ZrNiSi (C2/m)

This crystal was modelled from TaNiSi (C2/m) by replacing Ta by Zr.

How was it computed?
The geometry is from r2SCAN (500 eV cutoff) under symmetry constraints. Values from the hybrid HSE06 follow a separate relaxation.

Computing times, on virtual CPUs of a shared AMD EPYC server
Method | k-points | One run
r2SCAN | 12×12×8 | 2.3 min on 1 CPU
r2SCAN+rVV10 | 12×12×8 | 75 s on 1 CPU
HSE06 | 10×10×7 | 56 s on 8 CPUs
HSE03 | 10×10×7 | 47 s on 8 CPUs
One run is the wall time to compute the 6-atom cell from scratch, at fixed geometry with those k-points, plus any analysis of its bands, orbitals and charges, which differs between methods.

The properties listed below are for a state with no moment on Ni. The plasma energy is the unscreened one, from the bands' slopes on the Fermi surface, which was sampled on a fine grid of its own, and not on the k-mesh. It is not the plasmon's energy, which is shifted by transitions between bands. Among metals that have been measured, Drude fits to optical data mostly come within 10% of such values for simple and noble metals. They are up to about 40% lower for transition metals and their compounds, and lower still for strongly correlated ones. The mean over directions is a root mean square. The product ρλ of resistivity and mean free path follows from the Fermi surface alone, which was sampled on a fine grid of its own, and not on the k-mesh. It assumes one mean free path λ for all electrons, and gives neither ρ nor λ by itself. The smaller it is, the less resistivity a thin film's or wire's surfaces add. As a guide to real films it is rough: among metals that have been measured, fits to resistivity against thickness match it for some, and are larger for most, at times tenfold. The mean over directions is a harmonic one. HSE06 tends to make a metal's bands too wide and its moments too large, so a GGA is often nearer to measurement.

Where are the atoms?
Monoclinic, C2/m (No. 12), with a = 9.607 Å, b = 3.781 Å, c = 6.429 Å, β = 129.9°
Si 4i (0.340, 0, 0.295)
Ni 4i (0.669, 0, 0.083)
Zr 4i (0.059, 0, 0.302)

What is known of its stability?
At 0 K, PBEsol in a DFT program finds an imaginary vibration in a supercell of 192 atoms, which may only come from too few k-points.

What does the calculation predict?
Method | Formation energy (eV/atom) | Volume per atom (Å³) | Drude plasma energy (mean over directions), in eV | Resistivity times mean free path, ρλ (mean over directions), in 10⁻¹⁶ Ω m²
r2SCAN | −0.842 | 14.93 | 3.52 | 13.5
HSE06 | −0.868 | 14.86 | n/a | n/a

It has no band gap in r2SCAN, and the states at the Fermi level are mainly Zr d and Ni d. It has none in HSE06 or HSE03 either.